Computed properties of NaLaPI (R3m)

NaLaPI was built from NaLaPBr (R3m; itself made from SrS by substitution) by replacing Br by I.

We optimised the atoms and lattice with plane-wave PBE in VASP, keeping the symmetry. We then ran G0W0@PBE (VASP) on the result. For comparison we relaxed it with the machine-learned potential MACE-MPA-0.

Computing times, on virtual CPUs of a shared server
Method | k-points | One run
PBE (VASP) | 7×7×7 | 61 s on 1 CPU
PBEsol0 (VASP) | 4×4×4 | 9 min on 1 CPU
G0W0@PBE (VASP) | 3×3×3 | 4.6 min on 8 CPUs
MACE-MPA-0 | n/a | under 1 s on 1 CPU
One run is the wall time to compute the 4-atom cell from scratch, at fixed geometry with those k-points, plus any analysis of its bands, orbitals and charges, which differs between methods.

The G0W0@PBE k-mesh misses a band edge, which was reached by a step of 0.16 eV along the PBE bands. Spin-orbit coupling is left out of the properties listed below, though the crystal holds I. The formation energy's elemental references include the I2 molecule and orthorhombic P. In PBE, the conduction edge lies off the points of symmetry and was only roughly located, which at times puts the electron mass 10% or more off.

The crystal is trigonal, R3m (No. 160, hexagonal axes), with a = 4.424 Å, c = 22.688 Å. Its sites are Na 3a (0, 0, 0.5185); P 3a (0, 0, 0.2557); I 3a (0, 0, 0.7474); La 3a (0, 0, 0.9784). Na has 3 I at 3.49 and 3 P at 3.01 Å; La has 3 I at 3.45 and 3 P at 2.85 Å.

At 0 K, PBE finds no imaginary vibration at the zone centre.

Property | PBE | G0W0@PBE | MACE-MPA-0
Band gap (eV) | 2.16 | 3.54 | n/a
Formation energy (eV/atom) | −1.284 | n/a | −1.277
Volume per atom (Å³) | 32.05 | n/a | 31.58
Bulk modulus (GPa) | 25 | n/a | 28
Harmonic-mean electron mass (m_e) | 1.270 | n/a | n/a
Shear modulus (GPa) | 13 | n/a | 17

In PBE the gap is nearly direct; the valence edge is mainly P p; the conduction edge is mainly La d and La f. Local-orbital PBE+D3 in the program CP2K disagrees on the harmonic-mean electron mass, giving 0.683 m_e.